Computed properties of AgMg5 (I4/mcm)

AgMg5 was derived from AgIn5 (I4/mcm) by replacing In by Mg.

How was it computed?
Our DFT code relaxed the cell in r2SCAN, with our DFT code's soft PAW datasets, plane waves to 500 eV, Gaussian smearing of 0.1 eV. A copy was also relaxed with PBEsol (our DFT code) and the machine-learned potential PET-MAD-S 1.6.

Computing times, on virtual CPUs of a shared AMD EPYC server
Method | k-points | One run
r2SCAN (our DFT code) | 6×6×6 | 78 s on 1 CPU
r2SCAN (VASP) | 6×6×6 | not given
PBEsol (our DFT code) | 6×6×6 | 50 s on 1 CPU
HSE06 (our DFT code) | 6×6×6 | 94 s on 12 CPUs
HSEsol (our DFT code) | 6×6×6 | 92 s on 12 CPUs
PET-MAD-S 1.6 | n/a | under 1 s on 1 CPU
One run is the wall time to compute the 12-atom cell from scratch, at fixed geometry with those k-points, plus any analysis of its bands, orbitals and charges, which differs between methods.

A machine-learned potential finds that this structure, once disturbed, distorts and gains at least 35 meV per atom. The density of states is a broadened average over interpolated bands, and can be 20% or more from the value at the Fermi level itself.

Where are the atoms?
data_AgMg5
_symmetry_space_group_name_H-M 'I4/mcm'
_symmetry_Int_Tables_number 140
_cell_length_a 6.864
_cell_length_b 6.864
_cell_length_c 11.434
_cell_angle_alpha 90
_cell_angle_beta 90
_cell_angle_gamma 90
loop_
_atom_site_label
_atom_site_fract_x
_atom_site_fract_y
_atom_site_fract_z
Ag1 0 0 0.25
Mg1 0 0 0
Mg2 0.3393 0.1607 0.1413

What is known of its stability?
At 0 K, PET-MAD-S 1.6 finds no imaginary vibration at the zone centre.

What does the calculation predict?
Property | Method and value
Formation energy (eV/atom) | r2SCAN gives 0.010, PBEsol gives −0.023, PET-MAD-S 1.6 gives −0.001
Volume per atom (Å³) | r2SCAN gives 22.45, PBEsol gives 22.23, PET-MAD-S 1.6 gives 22.48
Bulk modulus (GPa) | PET-MAD-S 1.6 gives 40
Density of states within 0.4 eV of E_F (states/eV per atom) | r2SCAN gives 0.36, PBEsol gives 0.39
Highest phonon at Γ (cm⁻¹) | PBEsol gives 287, PET-MAD-S 1.6 gives 287

It has no band gap in r2SCAN. It has none in HSE06 or HSEsol either.